Relaxed structures: MnCo2Sn

In MnCo2Sn, one Co atom in 16 was replaced by Cu, Zn or Pt. All runs used one cell of 32 atoms, in which the atoms and the lattice relaxed.

Cu substituting for Co in MnCo2Sn (Fm-3m), 1 in 16, spin-polarized, relaxed in r2SCAN:
{"group": "F-43m", "cell": {"a": 11.948}, "sites": [["Co", "4b", 0, 0, 0.5], ["Co", "4c", 0.25, 0.25, 0.25], ["Co", "4d", 0.25, 0.25, 0.75], ["Co", "24f", 0, 0, 0.2487], ["Co", "24g", 0.0002, 0.25, 0.25], ["Cu", "4a", 0, 0, 0], ["Mn", "16e", 0.1248, 0.1248, 0.6248], ["Mn", "16e", 0.128, 0.128, 0.128], ["Sn", "16e", 0.1244, 0.1244, 0.3756], ["Sn", "16e", 0.1269, 0.1269, 0.8731]]}

Cu substituting for Co in MnCo2Sn (Fm-3m), 1 in 16, spin-polarized, relaxed in PBEsol:
{"group": "F-43m", "cell": {"a": 11.827}, "sites": [["Co", "4b", 0, 0, 0.5], ["Co", "4c", 0.25, 0.25, 0.25], ["Co", "4d", 0.25, 0.25, 0.75], ["Co", "24f", 0, 0, 0.2505], ["Co", "24g", 0, 0.25, 0.25], ["Cu", "4a", 0, 0, 0], ["Mn", "16e", 0.1248, 0.1248, 0.6248], ["Mn", "16e", 0.1263, 0.1263, 0.1263], ["Sn", "16e", 0.1247, 0.1247, 0.3753], ["Sn", "16e", 0.1257, 0.1257, 0.8743]]}

Zn substituting for Co in MnCo2Sn (Fm-3m), 1 in 16, spin-polarized, relaxed in r2SCAN:
{"group": "F-43m", "cell": {"a": 11.987}, "sites": [["Co", "4b", 0, 0, 0.5], ["Co", "4c", 0.25, 0.25, 0.25], ["Co", "4d", 0.25, 0.25, 0.75], ["Co", "24f", 0, 0, 0.2476], ["Co", "24g", 0.0006, 0.25, 0.25], ["Mn", "16e", 0.1242, 0.1242, 0.6242], ["Mn", "16e", 0.129, 0.129, 0.129], ["Sn", "16e", 0.1242, 0.1242, 0.3758], ["Sn", "16e", 0.129, 0.129, 0.871], ["Zn", "4a", 0, 0, 0]]}

Zn substituting for Co in MnCo2Sn (Fm-3m), 1 in 16, spin-polarized, relaxed in PBEsol:
{"group": "F-43m", "cell": {"a": 11.845}, "sites": [["Co", "4b", 0, 0, 0.5], ["Co", "4c", 0.25, 0.25, 0.25], ["Co", "4d", 0.25, 0.25, 0.75], ["Co", "24f", 0, 0, 0.2495], ["Co", "24g", 0.0005, 0.25, 0.25], ["Mn", "16e", 0.1243, 0.1243, 0.6243], ["Mn", "16e", 0.1263, 0.1263, 0.1263], ["Sn", "16e", 0.1246, 0.1246, 0.3754], ["Sn", "16e", 0.1276, 0.1276, 0.8724], ["Zn", "4a", 0, 0, 0]]}

Pt substituting for Co in MnCo2Sn (Fm-3m), 1 in 16, spin-polarized, relaxed in r2SCAN:
{"group": "F-43m", "cell": {"a": 11.976}, "sites": [["Co", "4b", 0, 0, 0.5], ["Co", "4c", 0.25, 0.25, 0.25], ["Co", "4d", 0.25, 0.25, 0.75], ["Co", "24f", 0, 0, 0.2492], ["Co", "24g", 0.0007, 0.25, 0.25], ["Mn", "16e", 0.1242, 0.1242, 0.6242], ["Mn", "16e", 0.1287, 0.1287, 0.1287], ["Pt", "4a", 0, 0, 0], ["Sn", "16e", 0.1244, 0.1244, 0.3756], ["Sn", "16e", 0.1287, 0.1287, 0.8713]]}

Pt substituting for Co in MnCo2Sn (Fm-3m), 1 in 16, spin-polarized, relaxed in PBEsol:
{"group": "F-43m", "cell": {"a": 11.876}, "sites": [["Co", "4b", 0, 0, 0.5], ["Co", "4c", 0.25, 0.25, 0.25], ["Co", "4d", 0.25, 0.25, 0.75], ["Co", "24f", 0, 0, 0.2491], ["Co", "24g", 0.0009, 0.25, 0.25], ["Mn", "16e", 0.1243, 0.1243, 0.6243], ["Mn", "16e", 0.1284, 0.1284, 0.1284], ["Pt", "4a", 0, 0, 0], ["Sn", "16e", 0.1244, 0.1244, 0.3756], ["Sn", "16e", 0.1288, 0.1288, 0.8712]]}
